Pb3SiGe4 (Amm2)

This crystal was built from Sn3SiGe4 (Amm2; itself made from Ge by substitution) by replacing Sn by Pb.

How was it computed?
r2SCAN: meta-GGA DFT (our DFT code), gave the structure
HSE06: hybrid DFT (our DFT code), relaxed for itself
PBEsol: plane-wave DFT (our DFT code), relaxed for itself
vdW-DF-cx: plane-wave DFT (VASP), relaxed for itself

Computing times, on virtual CPUs of a shared AMD EPYC server
Method | k-points | One run
r2SCAN (our DFT code) | 9×6×6 | 2.6 min on 1 CPU
PBEsol (our DFT code) | 9×6×6 | 1.7 min on 1 CPU
vdW-DF-cx (VASP) | 9×6×6 | not given
r2SCAN+rVV10+SOC (our DFT code) | 9×6×6 | 2 min on 4 CPUs
HSE06 (our DFT code) | 7×5×5 | 95 s on 6 CPUs
One run is the wall time to compute the 8-atom cell from scratch, at fixed geometry with those k-points, plus any analysis of its bands, orbitals and charges, which differs between methods.

HSE06 tends to make a metal's bands too wide and its moments too large, so a GGA is often nearer to measurement. The density of states is a broadened average over interpolated bands, and can be 20% or more from the value at the Fermi level itself.

Where are the atoms?
The crystal is orthorhombic, Amm2 (No. 38), with a = 4.323 Å, b = 8.605 Å, c = 12.472 Å. Its sites are Si 2a (0, 0, 0.5127); Ge 4e (1/2, 1/4, 0.2383), 2b (1/2, 0, 0.1376), 2b (1/2, 0, 0.6210); Pb 2a (0, 0, 0.0113), 4d (0, 0.235, 0.3704).

What does the calculation predict?
Property | r2SCAN | HSE06 | PBEsol | vdW-DF-cx
Formation energy (eV/atom) | 0.263 | 0.292 | 0.295 | 0.320
Volume per atom (Å³) | 29.00 | 28.89 | 28.75 | 29.43
Bulk modulus (GPa) | n/a | 48 | 47 | n/a
Density of states at E_F (states/eV per atom) | 0.15 | 0.10 | 0.20 | 0.20
Shear modulus (GPa) | n/a | 28 | 20 | n/a
Debye temperature from elasticity (K) | n/a | 218 | 186 | n/a

It has no band gap in r2SCAN, and the states at the Fermi level are mainly Pb p and Ge p. It has none in HSE06 either. TM in the program VASP has no result, as its relaxation didn't settle in 14 steps. The machine-learned potential SevenNet-0 has no result, as it relaxes the crystal to another structure.

What is known of its stability?
At 0 K, r2SCAN finds no imaginary vibration at the zone centre. In r2SCAN it is unstable against its elements.